Relaxed structures: AuCu

In AuCu, one Cu atom in 16 was replaced by Ga, In or Sb. All runs used one cell of 32 atoms, in which the atoms and the lattice relaxed.

Ga substituting for Cu in AuCu (P4/mmm), 1 in 16, relaxed in r2SCAN (doubtful: the k-mesh, or the interpolation on it, may be too coarse):
{"group": "I4/mmm", "cell": {"a": 8.274, "c": 13.668}, "sites": [["Au", "16n", 0, 0.2498, 0.3746], ["Au", "16n", 0, 0.2515, 0.1255], ["Cu", "2b", 0, 0, 0.5], ["Cu", "4c", 0, 0.5, 0], ["Cu", "4d", 0, 0.5, 0.25], ["Cu", "4e", 0, 0, 0.2508], ["Cu", "8f", 0.25, 0.25, 0.25], ["Cu", "8h", 0.2473, 0.2473, 0.5], ["Ga", "2a", 0, 0, 0]]}

Ga substituting for Cu in AuCu (P4/mmm), 1 in 16, relaxed in PBEsol (doubtful: it relaxed to a cell whose proportions differ from the given one's by over 8%):
{"group": "I4/mmm", "cell": {"a": 7.994, "c": 14.342}, "sites": [["Au", "16n", 0, 0.2496, 0.3746], ["Au", "16n", 0, 0.2515, 0.1255], ["Cu", "2b", 0, 0, 0.5], ["Cu", "4c", 0, 0.5, 0], ["Cu", "4d", 0, 0.5, 0.25], ["Cu", "4e", 0, 0, 0.2502], ["Cu", "8f", 0.25, 0.25, 0.25], ["Cu", "8h", 0.2472, 0.2472, 0.5], ["Ga", "2a", 0, 0, 0]]}

Ga substituting for Cu in AuCu (P4/mmm), 1 in 16, relaxed in HSE06 (doubtful: it relaxed to a cell whose proportions differ from the given one's by over 8%):
{"group": "I4/mmm", "cell": {"a": 8.023, "c": 14.82}, "sites": [["Au", "16n", 0, 0.2497, 0.3743], ["Au", "16n", 0, 0.2513, 0.125], ["Cu", "2b", 0, 0, 0.5], ["Cu", "4c", 0, 0.5, 0], ["Cu", "4d", 0, 0.5, 0.25], ["Cu", "4e", 0, 0, 0.2499], ["Cu", "8f", 0.25, 0.25, 0.25], ["Cu", "8h", 0.247, 0.247, 0.5], ["Ga", "2a", 0, 0, 0]]}

Ga substituting for Cu in AuCu (P4/mmm), 1 in 16, relaxed in HISS (doubtful: it relaxed to a cell whose proportions differ from the given one's by over 8%):
{"group": "I4/mmm", "cell": {"a": 8.002, "c": 14.864}, "sites": [["Au", "16n", 0, 0.2497, 0.3742], ["Au", "16n", 0, 0.2511, 0.1246], ["Cu", "2b", 0, 0, 0.5], ["Cu", "4c", 0, 0.5, 0], ["Cu", "4d", 0, 0.5, 0.25], ["Cu", "4e", 0, 0, 0.2497], ["Cu", "8f", 0.25, 0.25, 0.25], ["Cu", "8h", 0.2471, 0.2471, 0.5], ["Ga", "2a", 0, 0, 0]]}

In substituting for Cu in AuCu (P4/mmm), 1 in 16, relaxed in r2SCAN (doubtful: the k-mesh, or the interpolation on it, may be too coarse):
{"group": "I4/mmm", "cell": {"a": 8.282, "c": 13.831}, "sites": [["Au", "16n", 0, 0.2481, 0.3749], ["Au", "16n", 0, 0.2574, 0.129], ["Cu", "2b", 0, 0, 0.5], ["Cu", "4c", 0, 0.5, 0], ["Cu", "4d", 0, 0.5, 0.25], ["Cu", "4e", 0, 0, 0.2496], ["Cu", "8f", 0.25, 0.25, 0.25], ["Cu", "8h", 0.2481, 0.2481, 0.5], ["In", "2a", 0, 0, 0]]}

In substituting for Cu in AuCu (P4/mmm), 1 in 16, relaxed in PBEsol (doubtful: it relaxed to a cell whose proportions differ from the given one's by over 8%):
{"group": "I4/mmm", "cell": {"a": 7.996, "c": 14.52}, "sites": [["Au", "16n", 0, 0.2484, 0.3747], ["Au", "16n", 0, 0.2558, 0.1288], ["Cu", "2b", 0, 0, 0.5], ["Cu", "4c", 0, 0.5, 0], ["Cu", "4d", 0, 0.5, 0.25], ["Cu", "4e", 0, 0, 0.25], ["Cu", "8f", 0.25, 0.25, 0.25], ["Cu", "8h", 0.2464, 0.2464, 0.5], ["In", "2a", 0, 0, 0]]}

In substituting for Cu in AuCu (P4/mmm), 1 in 16, relaxed in HSE06 (doubtful: it relaxed to a cell whose proportions differ from the given one's by over 8%):
{"group": "I4/mmm", "cell": {"a": 8.042, "c": 14.951}, "sites": [["Au", "16n", 0, 0.2485, 0.3742], ["Au", "16n", 0, 0.2553, 0.1281], ["Cu", "2b", 0, 0, 0.5], ["Cu", "4c", 0, 0.5, 0], ["Cu", "4d", 0, 0.5, 0.25], ["Cu", "4e", 0, 0, 0.2496], ["Cu", "8f", 0.25, 0.25, 0.25], ["Cu", "8h", 0.2456, 0.2456, 0.5], ["In", "2a", 0, 0, 0]]}

In substituting for Cu in AuCu (P4/mmm), 1 in 16, relaxed in HISS (doubtful: it relaxed to a cell whose proportions differ from the given one's by over 8%):
{"group": "I4/mmm", "cell": {"a": 8.026, "c": 14.961}, "sites": [["Au", "16n", 0, 0.2486, 0.3741], ["Au", "16n", 0, 0.2551, 0.1278], ["Cu", "2b", 0, 0, 0.5], ["Cu", "4c", 0, 0.5, 0], ["Cu", "4d", 0, 0.5, 0.25], ["Cu", "4e", 0, 0, 0.2496], ["Cu", "8f", 0.25, 0.25, 0.25], ["Cu", "8h", 0.2458, 0.2458, 0.5], ["In", "2a", 0, 0, 0]]}

Sb substituting for Cu in AuCu (P4/mmm), 1 in 16, relaxed in r2SCAN:
{"group": "I4/mmm", "cell": {"a": 8.182, "c": 14.301}, "sites": [["Au", "16n", 0, 0.248, 0.3753], ["Au", "16n", 0, 0.2585, 0.1309], ["Cu", "2b", 0, 0, 0.5], ["Cu", "4c", 0, 0.5, 0], ["Cu", "4d", 0, 0.5, 0.25], ["Cu", "4e", 0, 0, 0.2511], ["Cu", "8f", 0.25, 0.25, 0.25], ["Cu", "8h", 0.2463, 0.2463, 0.5], ["Sb", "2a", 0, 0, 0]]}

Sb substituting for Cu in AuCu (P4/mmm), 1 in 16, relaxed in PBEsol:
{"group": "I4/mmm", "cell": {"a": 8.074, "c": 14.351}, "sites": [["Au", "16n", 0, 0.2479, 0.3751], ["Au", "16n", 0, 0.258, 0.1304], ["Cu", "2b", 0, 0, 0.5], ["Cu", "4c", 0, 0.5, 0], ["Cu", "4d", 0, 0.5, 0.25], ["Cu", "4e", 0, 0, 0.2506], ["Cu", "8f", 0.25, 0.25, 0.25], ["Cu", "8h", 0.2463, 0.2463, 0.5], ["Sb", "2a", 0, 0, 0]]}

Sb substituting for Cu in AuCu (P4/mmm), 1 in 16, relaxed in r2SCAN+SOC:
{"group": "I4/mmm", "cell": {"a": 8.112, "c": 14.456}, "sites": [["Au", "16n", 0, 0.248, 0.3753], ["Au", "16n", 0, 0.2582, 0.1308], ["Cu", "2b", 0, 0, 0.5], ["Cu", "4c", 0, 0.5, 0], ["Cu", "4d", 0, 0.5, 0.25], ["Cu", "4e", 0, 0, 0.251], ["Cu", "8f", 0.25, 0.25, 0.25], ["Cu", "8h", 0.2461, 0.2461, 0.5], ["Sb", "2a", 0, 0, 0]]}

Sb substituting for Cu in AuCu (P4/mmm), 1 in 16, relaxed in HSE06:
{"group": "I4/mmm", "cell": {"a": 8.105, "c": 14.825}, "sites": [["Au", "16n", 0, 0.2481, 0.3751], ["Au", "16n", 0, 0.2572, 0.1298], ["Cu", "2b", 0, 0, 0.5], ["Cu", "4c", 0, 0.5, 0], ["Cu", "4d", 0, 0.5, 0.25], ["Cu", "4e", 0, 0, 0.2506], ["Cu", "8f", 0.25, 0.25, 0.25], ["Cu", "8h", 0.2463, 0.2463, 0.5], ["Sb", "2a", 0, 0, 0]]}

Sb substituting for Cu in AuCu (P4/mmm), 1 in 16, relaxed in HISS:
{"group": "I4/mmm", "cell": {"a": 8.027, "c": 15.066}, "sites": [["Au", "16n", 0, 0.2483, 0.3752], ["Au", "16n", 0, 0.2564, 0.1298], ["Cu", "2b", 0, 0, 0.5], ["Cu", "4c", 0, 0.5, 0], ["Cu", "4d", 0, 0.5, 0.25], ["Cu", "4e", 0, 0, 0.2509], ["Cu", "8f", 0.25, 0.25, 0.25], ["Cu", "8h", 0.2465, 0.2465, 0.5], ["Sb", "2a", 0, 0, 0]]}
